Relaxed structures: Nb2AsP

One point defect at a time was put into Nb2AsP: As vacancy (site 2 of 2); Nb vacancy (site 2 of 4). The perfect cell has 36 atoms. Its lattice was held, and the atoms relaxed.

A neutral As vacancy (site 2 of 2) in Nb2AsP (C2), 36-atom cell, relaxed in r2SCAN:
{"group": "C2", "cell": {"a": 14.416, "b": 11.608, "c": 10.195, "beta": 134.94}, "sites": [["As", "4c", 0.0011, 0.4192, 0.1657], ["As", "4c", 0.1616, 0.9122, 0.1615], ["As", "4c", 0.1678, 0.1662, 0.3355], ["As", "4c", 0.169, 0.918, 0.5015], ["Nb", "2a", 0, 0.0855, 0], ["Nb", "2b", 0, 0.8293, 0.5], ["Nb", "4c", 0.0025, 0.8304, 0.8289], ["Nb", "4c", 0.0049, 0.0845, 0.6676], ["Nb", "4c", 0.1612, 0.5843, 0.6634], ["Nb", "4c", 0.1637, 0.3326, 0.5032], ["Nb", "4c", 0.1649, 0.5888, 0.3286], ["Nb", "4c", 0.1661, 0.3309, 0.8329], ["Nb", "4c", 0.1693, 0.3322, 0.1638], ["Nb", "4c", 0.1735, 0.5846, 0.003], ["P", "2b", 0, 0.4151, 0.5], ["P", "4c", 0.0005, 0.6651, 0.6699], ["P", "4c", 0.1663, 0.165, 0.0004], ["P", "4c", 0.167, 0.9156, 0.8349], ["P", "4c", 0.1701, 0.1659, 0.6705]]}

A neutral As vacancy (site 2 of 2) in Nb2AsP (C2), 36-atom cell, relaxed in PBEsol:
{"group": "C2", "cell": {"a": 14.343, "b": 11.427, "c": 10.13, "beta": 134.87}, "sites": [["As", "4c", 0.0011, 0.4185, 0.1656], ["As", "4c", 0.1621, 0.9122, 0.162], ["As", "4c", 0.1685, 0.1654, 0.3365], ["As", "4c", 0.1692, 0.9178, 0.5017], ["Nb", "2a", 0, 0.0861, 0], ["Nb", "2b", 0, 0.8298, 0.5], ["Nb", "4c", 0.0024, 0.8307, 0.8297], ["Nb", "4c", 0.0049, 0.0845, 0.6679], ["Nb", "4c", 0.1611, 0.5844, 0.6633], ["Nb", "4c", 0.1636, 0.3333, 0.5028], ["Nb", "4c", 0.1639, 0.5896, 0.3259], ["Nb", "4c", 0.166, 0.3314, 0.8329], ["Nb", "4c", 0.1696, 0.3322, 0.1641], ["Nb", "4c", 0.1729, 0.5851, 0.0036], ["P", "2b", 0, 0.4146, 0.5], ["P", "4c", 0.0005, 0.6647, 0.6699], ["P", "4c", 0.1668, 0.1643, 0.0007], ["P", "4c", 0.167, 0.9153, 0.835], ["P", "4c", 0.1687, 0.1657, 0.6689]]}

A neutral Nb vacancy (site 2 of 4) in Nb2AsP (C2), 36-atom cell, relaxed in r2SCAN:
35
Lattice="-0.0036 5.804 7.2082 -0.0036 -5.804 7.2082 7.2165 -5.804 -0.0036" pbc="T T T"
Nb 7.193 -5.815 2.36
As 4.802 -4.832 2.433
Nb 3.589 -2.851 3.585
As 1.187 -1.914 3.606
As 5.987 -1.963 3.653
As 2.444 -4.834 4.793
As 0.002 1.061 4.807
Nb 4.863 -5.824 4.887
Nb 2.398 -0.004 4.855
P 6.01 -7.763 6
P 3.541 -1.946 5.973
Nb 1.166 -2.894 6.057
P 7.192 -10.685 7.19
Nb 2.422 -5.842 7.208
Nb 7.197 -5.845 7.185
P 4.777 -4.838 7.235
Nb 4.758 -0.067 7.246
P 2.375 0.954 7.204
Nb 3.637 -2.886 8.329
Nb 6.031 -8.698 8.36
P 3.614 -7.746 8.406
P 6.043 -1.968 8.42
P 1.196 -1.946 8.406
Nb 1.23 2.927 8.354
Nb 4.786 -5.83 9.537
Nb 2.379 -0.019 9.542
As 2.398 -4.822 9.609
As 7.203 -4.84 9.586
Nb 1.209 -2.855 10.797
Nb 6.008 -2.873 10.812
As 3.615 -1.918 10.807
As 4.832 -4.872 12.024
Nb 0.063 -0.04 12.034
P 1.242 -1.957 13.218
Nb 3.595 -2.896 13.264

A neutral Nb vacancy (site 2 of 4) in Nb2AsP (C2), 36-atom cell, relaxed in PBEsol:
35
Lattice="-0.0126 5.7134 7.1715 -0.0126 -5.7134 7.1715 7.1792 -5.7134 -0.0126" pbc="T T T"
Nb 7.151 -5.721 2.34
As 4.774 -4.764 2.406
Nb 3.56 -2.805 3.555
As 1.173 -1.889 3.59
As 5.949 -1.96 3.666
As 2.422 -4.764 4.767
Nb 2.38 -0.002 4.83
As -0.008 1.071 4.79
Nb 4.83 -5.716 4.853
P 3.537 -1.939 5.938
P 5.97 -7.644 5.963
Nb 1.155 -2.847 6.026
P 1.203 3.767 5.975
P 7.146 -10.521 7.147
Nb 7.152 -5.74 7.139
Nb 2.401 -5.747 7.166
P 4.753 -4.736 7.185
Nb 4.735 -0.07 7.194
P 2.359 0.935 7.163
Nb 5.991 -8.557 8.314
Nb 3.598 -2.834 8.294
P 6.001 -1.959 8.344
Nb 1.22 2.883 8.314
P 3.591 -7.627 8.352
P 1.177 -1.913 8.358
Nb 4.754 -5.737 9.484
As 7.153 -4.769 9.533
Nb 2.355 -0.01 9.491
As 2.374 -4.761 9.558
Nb 1.197 -2.803 10.731
Nb 5.961 -2.822 10.746
As 3.584 -1.885 10.753
As 4.791 -4.799 11.954
Nb 0.041 -0.035 11.978
Nb 3.556 -2.846 13.191
